Relaxed structures from a DFT study of C on Ga's site in GaAs (F-43m)

They can include metastable forms, forms that only their symmetry keeps from distorting, and reference structures, such as a clean host or a free molecule. Many lattices were held, and may come from another functional.

A supercell with the defect (32 As, 1 C and 31 Ga atoms, charge +1), relaxed in r2SCAN:
64
Lattice="0 11.3437 0 -11.3437 0 0 0 0 11.3437" pbc="T T T"
Ga -5.672 -0.001 0
C 0 -0.001 0
Ga -2.783 2.782 0.045
Ga -5.672 5.671 0
Ga 0 5.671 0
Ga -8.561 8.56 0.045
As -10.118 1.225 1.226
As -1.226 10.117 1.226
As -4.268 1.421 1.422
As -7.127 4.216 1.408
As -1.422 4.267 1.422
As -9.922 7.075 1.422
As -4.217 7.126 1.408
As -7.076 9.921 1.422
Ga -2.783 0.044 2.783
Ga -5.686 2.84 2.841
Ga -0.045 2.782 2.783
Ga -8.503 5.658 2.841
Ga -2.841 5.685 2.841
Ga -5.658 8.502 2.841
Ga -11.299 8.56 2.783
Ga -8.561 11.298 2.783
As -7.127 1.407 4.217
As -9.936 4.216 4.217
As -1.408 7.126 4.217
As -4.217 9.936 4.217
As -1.422 1.421 4.269
As -4.256 4.255 4.256
As -7.088 7.087 4.256
As -9.922 9.921 4.268
Ga -5.672 -0.001 5.672
Ga 0 -0.001 5.672
Ga -8.503 2.84 5.658
Ga -2.841 2.84 5.686
Ga -5.672 5.671 5.672
Ga 0 5.671 5.672
Ga -8.503 8.502 5.686
Ga -2.841 8.502 5.658
As -9.922 1.421 7.076
As -4.217 1.407 7.127
As -1.408 4.216 7.127
As -7.088 4.255 7.088
As -9.936 7.126 7.127
As -4.256 7.087 7.088
As -7.127 9.936 7.127
As -1.422 9.921 7.076
Ga -5.658 2.84 8.503
Ga -8.503 5.685 8.503
Ga -2.841 5.658 8.503
Ga -5.686 8.502 8.503
Ga -8.561 0.044 8.561
Ga -11.299 2.782 8.561
Ga -0.045 8.56 8.561
Ga -2.783 11.298 8.561
As -7.076 1.421 9.922
As -4.217 4.216 9.936
As -9.922 4.267 9.922
As -7.127 7.126 9.936
As -1.422 7.075 9.922
As -4.268 9.921 9.922
As -1.226 1.225 10.118
As -10.118 10.117 10.119
Ga -8.561 2.782 11.299
Ga -2.783 8.56 11.299

A supercell with the defect (108 As, 1 C and 107 Ga atoms, charge +1), relaxed in r2SCAN:
216
Lattice="0 17.0155 0 -17.0155 0 0 0 0 17.0155" pbc="T T T"
Ga -11.335 0.001 -0.001
Ga -5.681 0 0
Ga -8.507 2.834 0
Ga -2.776 2.775 0.047
Ga -5.643 5.643 0.003
Ga 0.001 5.681 -0.001
Ga -14.181 8.508 0
Ga -8.508 8.508 -0.001
Ga -2.834 8.507 0
Ga 0 11.334 0
Ga -11.373 11.373 0.003
Ga -14.24 14.24 0.047
Ga -8.508 14.181 0
As -15.794 1.221 1.22
As -1.22 15.795 1.22
As -9.926 1.418 1.418
As -4.268 1.419 1.421
As -12.816 4.199 1.408
As -7.09 4.252 1.417
As -1.421 4.268 1.421
As -15.597 7.09 1.418
As -9.941 7.075 1.411
As -4.253 7.089 1.417
As -12.763 9.925 1.417
As -7.076 9.94 1.411
As -1.419 9.925 1.419
As -15.596 12.747 1.421
As -9.926 12.763 1.417
As -4.2 12.815 1.408
As -12.747 15.595 1.421
As -7.091 15.596 1.419
Ga -8.508 0 2.834
Ga -2.776 0.045 2.776
Ga -11.358 2.828 2.828
Ga -5.681 2.845 2.845
Ga -0.047 2.775 2.776
Ga -14.188 5.658 2.828
Ga -8.512 5.671 2.833
Ga -2.845 5.681 2.845
Ga -11.344 8.503 2.833
Ga -5.672 8.512 2.833
Ga 0 8.507 2.834
Ga -14.171 11.335 2.845
Ga -8.503 11.344 2.833
Ga -2.829 11.358 2.829
Ga -16.971 14.24 2.776
Ga -11.334 14.17 2.845
Ga -5.658 14.187 2.829
Ga -14.24 16.968 2.776
As -12.817 1.407 4.198
As -15.609 4.199 4.198
As -9.935 4.246 4.247
As -12.769 7.08 4.247
As -4.247 9.934 4.247
As -7.081 12.768 4.247
As -1.408 12.815 4.2
As -4.2 15.608 4.2
As -7.091 1.416 4.253
As -1.421 1.419 4.268
As -4.258 4.257 4.258
As -7.092 7.091 4.251
As -1.417 7.089 4.253
As -15.6 9.925 4.253
As -9.925 9.924 4.251
As -12.759 12.758 4.258
As -15.596 15.594 4.268
As -9.926 15.599 4.253
Ga -5.643 0.004 5.643
Ga -0.003 5.643 5.643
Ga -17.012 11.372 5.643
Ga -11.373 17.013 5.643
Ga 0 0 5.681
Ga -14.187 2.828 5.656
Ga -8.512 2.834 5.671
Ga -2.845 2.845 5.681
Ga -11.346 5.669 5.669
Ga -5.676 5.676 5.676
Ga -14.182 8.503 5.671
Ga -8.508 8.508 5.672
Ga -2.833 8.512 5.672
Ga -11.34 11.34 5.676
Ga -5.67 11.346 5.67
Ga -14.171 14.171 5.681
Ga -8.503 14.182 5.672
Ga -2.829 14.187 5.658
As -15.597 1.418 7.089
As -9.941 1.411 7.075
As -4.253 1.416 7.091
As -12.769 4.246 7.08
As -7.091 4.25 7.091
As -1.417 4.252 7.09
As -15.604 7.075 7.075
As -9.928 7.088 7.088
As -4.251 7.091 7.092
As -12.765 9.924 7.091
As -7.089 9.927 7.089
As -1.411 9.94 7.076
As -15.6 12.763 7.091
As -9.925 12.765 7.092
As -4.247 12.768 7.081
As -12.763 15.599 7.09
As -7.076 15.604 7.076
As -1.419 15.596 7.091
Ga -14.181 0 8.507
Ga -8.508 0.001 8.508
Ga -2.834 0 8.508
Ga -11.344 2.834 8.502
Ga -5.671 2.834 8.512
Ga 0 2.834 8.507
Ga -14.181 5.672 8.502
Ga -8.507 5.672 8.507
Ga -2.833 5.671 8.512
Ga -11.343 8.508 8.507
Ga -5.672 8.508 8.508
Ga 0.001 8.508 8.508
Ga -14.182 11.344 8.512
Ga -8.508 11.344 8.508
Ga -2.833 11.344 8.503
Ga -11.344 14.182 8.512
Ga -5.672 14.182 8.503
Ga 0 14.181 8.508
As -12.763 1.417 9.925
As -7.075 1.411 9.941
As -1.418 1.418 9.926
As -4.247 4.246 9.935
As -15.599 4.253 9.925
As -9.924 4.251 9.924
As -12.765 7.092 9.924
As -7.088 7.088 9.928
As -1.411 7.075 9.941
As -15.604 9.941 9.941
As -9.928 9.927 9.928
As -4.251 9.924 9.925
As -12.769 12.769 9.935
As -7.092 12.765 9.925
As -1.417 12.763 9.926
As -15.597 15.597 9.926
As -9.941 15.604 9.941
As -4.253 15.599 9.926
Ga 0.001 0.001 11.335
Ga -14.169 2.846 11.333
Ga -8.502 2.834 11.344
Ga -11.339 5.677 11.339
Ga -5.669 5.669 11.346
Ga -14.181 8.513 11.344
Ga -8.507 8.508 11.343
Ga -2.833 8.503 11.344
Ga -11.346 11.347 11.346
Ga -5.676 11.34 11.34
Ga -8.512 14.182 11.344
Ga -2.845 14.17 11.334
Ga -11.372 0.004 11.372
Ga -2.828 2.828 11.358
Ga -17.011 5.644 11.372
Ga -0.003 11.373 11.373
Ga -14.188 14.188 11.358
Ga -5.643 17.013 11.373
As -15.594 1.422 12.747
As -1.421 15.595 12.747
As -9.925 1.417 12.763
As -4.198 1.407 12.817
As -7.08 4.246 12.769
As -1.408 4.199 12.816
As -12.757 4.258 12.757
As -15.599 7.091 12.763
As -9.924 7.092 12.765
As -4.247 7.08 12.769
As -12.769 9.936 12.769
As -7.091 9.924 12.765
As -1.417 9.925 12.763
As -15.609 12.817 12.817
As -9.935 12.769 12.769
As -4.258 12.758 12.759
As -12.816 15.608 12.816
As -7.09 15.599 12.763
Ga -14.238 0.047 14.238
Ga -8.507 0 14.181
Ga -16.969 2.778 14.238
Ga -11.333 2.846 14.17
Ga -5.656 2.828 14.187
Ga -14.17 5.682 14.17
Ga -8.502 5.672 14.181
Ga -2.828 5.658 14.188
Ga -11.344 8.513 14.181
Ga -5.671 8.503 14.182
Ga 0 8.508 14.181
Ga -8.512 11.344 14.182
Ga -2.845 11.335 14.171
Ga -14.187 11.359 14.187
Ga -11.358 14.188 14.188
Ga -5.681 14.171 14.171
Ga -0.047 14.24 14.24
Ga -2.776 16.968 14.24
As -12.747 1.422 15.594
As -7.089 1.418 15.597
As -4.198 4.199 15.609
As -15.594 4.268 15.594
As -9.925 4.253 15.599
As -12.763 7.091 15.599
As -7.075 7.075 15.604
As -1.418 7.09 15.597
As -15.597 9.926 15.597
As -9.941 9.941 15.604
As -4.253 9.925 15.6
As -1.421 12.747 15.596
As -12.817 12.817 15.609
As -7.091 12.763 15.6
As -9.926 15.597 15.597
As -4.268 15.594 15.596
As -1.22 1.221 15.794
As -15.794 15.796 15.794
C -17.013 0.002 17.013
Ga -14.238 2.778 16.969
Ga -11.372 5.644 17.011
Ga -5.643 11.372 17.012
Ga -2.776 14.24 16.971

A supercell with the defect (32 As, 1 C and 31 Ga atoms, charge +1), relaxed in HSE06 with r2SCAN's correction to the forces for the k-mesh:
64
Lattice="0 11.3332 0 -11.3332 0 0 0 0 11.3332" pbc="T T T"
Ga -5.667 0 0
C 0 0 0
Ga -2.779 2.778 0.045
Ga -5.667 5.666 0.001
Ga 0 5.666 0
Ga -8.555 8.555 0.045
As -10.115 1.218 1.218
As -1.218 10.115 1.218
As -4.264 1.42 1.42
As -7.121 4.213 1.405
As -1.42 4.264 1.42
As -9.913 7.07 1.42
As -4.211 7.122 1.404
As -7.069 9.914 1.42
Ga -2.778 0.044 2.778
Ga -5.681 2.838 2.839
Ga -0.045 2.778 2.779
Ga -8.495 5.652 2.839
Ga -2.838 5.68 2.838
Ga -5.653 8.495 2.838
Ga -11.289 8.555 2.778
Ga -8.555 11.288 2.779
As -7.121 1.405 4.212
As -9.928 4.213 4.212
As -1.404 7.122 4.211
As -4.211 9.929 4.211
As -1.42 1.42 4.264
As -4.251 4.252 4.251
As -7.081 7.082 4.251
As -9.913 9.913 4.264
Ga -5.667 -0.001 5.667
Ga 0 0 5.667
Ga -8.495 2.838 5.653
Ga -2.839 2.838 5.681
Ga -5.667 5.666 5.667
Ga -0.001 5.666 5.667
Ga -8.495 8.495 5.681
Ga -2.839 8.495 5.653
As -9.913 1.42 7.069
As -4.212 1.405 7.121
As -1.405 4.213 7.121
As -7.081 4.252 7.081
As -9.928 7.121 7.121
As -4.251 7.082 7.081
As -7.121 9.929 7.121
As -1.42 9.914 7.069
Ga -5.653 2.838 8.495
Ga -8.496 5.68 8.496
Ga -2.839 5.652 8.495
Ga -5.681 8.495 8.495
Ga -8.555 0.044 8.556
Ga -11.289 2.778 8.555
Ga -0.045 8.554 8.555
Ga -2.779 11.288 8.555
As -7.069 1.42 9.913
As -4.212 4.213 9.928
As -9.913 4.264 9.913
As -7.121 7.121 9.928
As -1.42 7.07 9.913
As -4.264 9.913 9.913
As -1.218 1.218 10.115
As -10.115 10.115 10.115
Ga -8.555 2.778 11.289
Ga -2.778 8.555 11.289

A supercell with the defect (32 As, 1 C and 31 Ga atoms, charge +1), relaxed in PBEsol with r2SCAN's correction to the forces for the k-mesh:
64
Lattice="0 11.3667 0 -11.3667 0 0 0 0 11.3667" pbc="T T T"
Ga -5.684 0 0
Ga -2.783 2.782 0.045
Ga -5.684 5.683 0.001
Ga 0 5.682 0
Ga -8.585 8.584 0.045
As -10.148 1.219 1.219
As -1.216 10.151 1.216
As -4.278 1.425 1.425
As -7.143 4.223 1.409
As -1.425 4.279 1.425
As -9.942 7.089 1.424
As -4.222 7.144 1.406
As -7.088 9.942 1.425
Ga -2.782 0.044 2.782
Ga -5.698 2.846 2.848
Ga -0.045 2.782 2.783
Ga -8.52 5.668 2.848
Ga -2.848 5.698 2.848
Ga -5.668 8.519 2.848
Ga -11.323 8.585 2.782
Ga -8.585 11.322 2.783
As -7.144 1.408 4.223
As -9.959 4.223 4.223
As -1.406 7.144 4.222
As -4.222 9.96 4.222
As -1.424 1.425 4.278
As -4.264 4.265 4.264
As -7.102 7.103 4.264
As -9.942 9.942 4.278
Ga -5.684 -0.001 5.684
Ga 0 0 5.684
Ga -8.52 2.847 5.669
Ga -2.848 2.846 5.698
Ga -5.684 5.683 5.684
Ga -0.001 5.683 5.684
Ga -8.52 8.518 5.698
Ga -2.848 8.519 5.668
As -9.941 1.426 7.089
As -4.223 1.408 7.144
As -1.409 4.223 7.143
As -7.102 4.265 7.102
As -9.959 7.144 7.144
As -4.264 7.103 7.102
As -1.425 9.942 7.088
As -7.143 9.958 7.143
Ga -5.668 2.847 8.519
Ga -8.52 5.698 8.52
Ga -2.848 5.668 8.52
Ga -5.698 8.518 8.52
Ga -8.584 0.042 8.584
Ga -11.325 2.783 8.584
Ga -0.045 8.584 8.585
Ga -2.783 11.322 8.585
As -7.089 1.426 9.941
As -9.941 4.278 9.941
As -1.424 7.089 9.942
As -4.278 9.942 9.942
As -4.223 4.223 9.959
As -7.144 7.144 9.959
As -1.219 1.219 10.148
As -10.148 10.147 10.148
Ga -8.584 2.783 11.325
Ga -2.782 8.585 11.323
C -11.365 0.002 11.365
